Relaxed structures: In3Ga2P5

One point defect at a time was put into In3Ga2P5: Ga-on-P antisite (site 1 of 3); Cu interstitial. The perfect cell has 30 atoms. Its lattice was held, and the atoms relaxed.

A neutral Ga-on-P antisite (site 1 of 3) in In3Ga2P5 (Imm2), 30-atom cell, spin-polarized, relaxed in r2SCAN:
30
Lattice="-4.0367 0 -5.7452 -8.0734 0 5.7452 -2.0183 10.1016 -2.8726" pbc="T T T"
In -4.054 6.108 -5.755
Ga -4.043 1.873 -5.72
In -8.078 10.083 -5.722
P -6.062 1.992 -4.406
P -6.055 6.211 -4.183
P -6.046 10.097 -4.197
In -10.124 4.054 -2.975
In -6.042 4.026 -2.869
Ga -10.106 8.148 -2.879
Ga -6.06 8.147 -2.848
Ga -2 8.109 -2.843
P -12.104 8.125 -1.555
P -8.092 8.109 -1.578
P -4.029 8.086 -1.562
P -8.122 3.921 -1.374
P -8.093 0.003 -1.341
P -3.987 3.908 -1.35
Ga -12.105 3.875 -1.246
Ga -8.088 1.97 -0.024
Ga -4.008 1.96 -0.004
In -8.098 6.094 -0.025
In -4.004 6.076 0
P -10.081 1.982 1.307
P -6.056 2.017 1.259
P -10.1 6.218 1.518
P -6.06 6.229 1.477
P -10.082 10.041 1.568
In -10.059 4.035 2.781
In -10.068 0.005 2.904
In -6.073 0.021 2.863

A neutral Ga-on-P antisite (site 1 of 3) in In3Ga2P5 (Imm2), 30-atom cell, spin-polarized, relaxed in PBEsol:
30
Lattice="-4.0229 0 -5.7184 -8.0457 0 5.7184 -2.0114 10.063 -2.8592" pbc="T T T"
Ga -4.035 1.858 -5.691
In -4.037 6.086 -5.73
In -8.053 10.044 -5.696
P -6.043 1.986 -4.385
P -6.029 6.185 -4.168
P -6.027 10.057 -4.182
In -10.09 4.044 -2.954
In -6.022 4.013 -2.855
Ga -10.069 8.118 -2.865
Ga -6.039 8.116 -2.834
Ga -1.993 8.074 -2.829
P -8.064 8.078 -1.569
P -4.015 8.055 -1.555
P -12.06 8.095 -1.548
P -8.092 3.909 -1.369
P -8.067 0.005 -1.337
P -3.974 3.895 -1.345
Ga -12.064 3.858 -1.24
Ga -8.06 1.964 -0.021
Ga -3.998 1.952 -0.002
In -8.069 6.069 -0.023
In -3.988 6.051 -0.001
P -10.052 1.98 1.299
P -6.036 2.014 1.257
P -10.066 6.186 1.511
P -6.036 6.205 1.469
P -10.048 9.999 1.554
In -6.053 0.023 2.847
In -10.024 4.018 2.778
In -10.035 0.01 2.886

A neutral Cu interstitial in In3Ga2P5 (Imm2), 30-atom cell, relaxed in r2SCAN:
31
Lattice="-4.0367 0 -5.7452 -8.0734 0 5.7452 -2.0183 10.1016 -2.8726" pbc="T T T"
Ga -4.057 1.983 -5.698
In -4.07 6.21 -5.695
P -6.066 2.082 -4.395
P -6.07 6.255 -4.165
In -10.095 4.077 -2.894
In -6.053 0.062 -2.838
In -2.015 0.069 -2.826
In -6.067 4.087 -2.83
Ga -10.086 8.207 -2.826
Ga -6.05 8.208 -2.834
Ga -2.018 8.208 -2.823
In -2.026 4.085 -2.746
P -12.104 8.179 -1.542
P -8.073 8.165 -1.543
P -4.039 8.155 -1.536
P -8.071 0.049 -1.3
P -4.036 0.067 -1.293
P -12.065 3.97 -1.266
P -8.114 3.974 -1.275
P -4.074 3.974 -1.282
Ga -8.043 1.99 0.04
Ga -4.035 2.018 0.048
In -8.032 6.203 0.046
In -4.037 6.156 0.036
Cu -10.095 4.221 0.131
P -10.085 2.098 1.328
P -6.044 2.051 1.34
P -10.089 6.24 1.576
P -6.04 6.268 1.578
In -6.051 0.055 2.915
P -8.071 0.042 4.442

A neutral Cu interstitial in In3Ga2P5 (Imm2), 30-atom cell, relaxed in PBEsol:
31
Lattice="-4.0229 0 -5.7184 -8.0457 0 5.7184 -2.0114 10.063 -2.8592" pbc="T T T"
Ga -4.041 1.977 -5.669
In -4.056 6.186 -5.671
P -6.044 2.074 -4.372
P -6.05 6.23 -4.147
In -10.061 4.06 -2.877
In -6.031 0.061 -2.824
In -2.009 0.072 -2.812
In -6.047 4.074 -2.816
Ga -10.051 8.175 -2.811
Ga -6.029 8.177 -2.818
Ga -2.012 8.177 -2.808
In -2.023 4.073 -2.738
P -8.045 8.132 -1.535
P -4.025 8.123 -1.528
P -12.062 8.151 -1.535
P -8.043 0.047 -1.297
P -4.022 0.067 -1.289
P -12.027 3.956 -1.262
P -8.086 3.958 -1.268
P -4.061 3.96 -1.275
Ga -8.015 1.981 0.042
In -4.023 6.132 0.036
In -8.004 6.176 0.046
Ga -4.019 2.01 0.051
Cu -10.061 4.207 0.122
P -6.022 2.042 1.336
P -10.049 2.092 1.321
P -10.055 6.216 1.565
P -6.019 6.24 1.572
In -6.029 0.053 2.901
P -8.042 0.042 4.419
